Orthorhombic KLaHf2O6 from first principles

KLaHf2O6 was built from KLaZr2O6 (Pmm2; itself made from BaTiO3 by substitution) by replacing Zr by Hf.

How was it computed?
We optimised the atoms and lattice with plane-wave PBE in VASP, keeping the symmetry. We then ran the hybrid PBE0@PBE (GPAW) and r2SCAN (VASP) on the result. For comparison we relaxed it with the machine-learned potential SevenNet-0.

Computing times, on virtual CPUs of a shared server
Method | k-points | One run
PBE (VASP) | 6×3×6 | not given
r2SCAN (VASP) | 6×3×6 | not given
PBE0@PBE (GPAW) | 4×2×4 | 3.9 min on 8 CPUs
SevenNet-0 | n/a | under 1 s on 1 CPU
One run is the wall time to compute the 10-atom cell from scratch, at fixed geometry with those k-points, plus any analysis of its bands, orbitals and charges, which differs between methods.

A machine-learned potential finds that this structure, once disturbed, distorts and gains at least 22 meV per atom.

Where are the atoms?
The crystal is orthorhombic (Pmm2). Its primitive cell in extended XYZ format, in Å:
10
Lattice="4.1106 0 0 0 8.2971 0 0 0 4.1375" pbc="T T T"
O 2.055 5.972 3.896
O 0 0 3.854
O 0 5.988 1.789
O 2.055 2.325 3.896
O 0 4.149 3.996
O 0 2.309 1.789
K 2.055 0 1.749
Hf 0 6.25 3.815
Hf 0 2.047 3.815
La 2.055 4.149 1.522

La has 8 O at 2.54 to 2.77 Å.

What does the calculation predict?
Band gap (eV): PBE gives 3.56, PBE0@PBE gives 6.37, r2SCAN gives 4.10
Formation energy (eV/atom): PBE gives −3.311, SevenNet-0 gives −3.334
Volume per atom (Å³): PBE gives 14.11, SevenNet-0 gives 14.12
Bulk modulus (GPa): SevenNet-0 gives 144

In PBE the gap is indirect; the valence edge is mainly O p.

What is known of its stability?
At 0 K, SevenNet-0 finds it unstable, with imaginary vibration in a supercell of 40 atoms (down to 125i cm⁻¹).